Computed properties of Hf4InPAs2 (P-6m2)

This crystal was built from Hf4InPN2 (P-6m2) by replacing N by As.

Method
Structure relaxed by r2SCAN in our DFT code. Relaxed separately: the hybrid HSE06 (our DFT code) and PBEsol (our DFT code).

Computing times, on virtual CPUs of a shared AMD EPYC server
Method | k-points | One run
r2SCAN (our DFT code) | 13×13×3 | 98 s on 1 CPU
r2SCAN (VASP) | 13×13×3 | not given
PBEsol (our DFT code) | 13×13×3 | 68 s on 1 CPU
TPSS (VASP) | 13×13×3 | not given
SCAN+rVV10 (VASP) | 13×13×3 | not given
HSE06 (our DFT code) | 11×11×3 | 55 s on 12 CPUs
One run is the wall time to compute the 8-atom cell from scratch, at fixed geometry with those k-points, plus any analysis of its bands, orbitals and charges, which differs between methods.

The formation energy's elemental references include orthorhombic P. HSE06 tends to make a metal's bands too wide and its moments too large, so a GGA is often nearer to measurement. The density of states is a broadened average over interpolated bands, and can be 20% or more from the value at the Fermi level itself.

Structure
The crystal is hexagonal (P-6m2). Its primitive cell in JSON:
{"lattice_angstrom": [[3.1964, 0.0, -1.8454], [-3.1964, 0.0, -1.8454], [0.0, 13.7999, 0.0]], "species": ["As", "As", "P", "In", "Hf", "Hf", "Hf", "Hf"], "fractional": [[0.6667, 0.3333, 0.2689], [0.6667, 0.3333, 0.7311], [0.3333, 0.6667, 0.5], [0.0, 0.0, 0.0], [0.0, 0.0, 0.3831], [0.0, 0.0, 0.6169], [0.3333, 0.6667, 0.1609], [0.3333, 0.6667, 0.8391]]}

Properties
Property | r2SCAN | HSE06 | PBEsol
Formation energy (eV/atom) | −0.939 | −0.946 | −0.864
Volume per atom (Å³) | 20.35 | 20.33 | 19.85
Bulk modulus (GPa) | n/a | 121 | 122
Density of states at E_F (states/eV per atom) | 0.31 | 0.25 | 0.30
Shear modulus (GPa) | n/a | 57 | 56
Debye temperature from elasticity (K) | n/a | 286 | 283

It has no band gap in r2SCAN, and the states at the Fermi level are mainly Hf d. It has none in HSE06 either.

Stability
At 0 K, r2SCAN finds no imaginary vibration at the zone centre.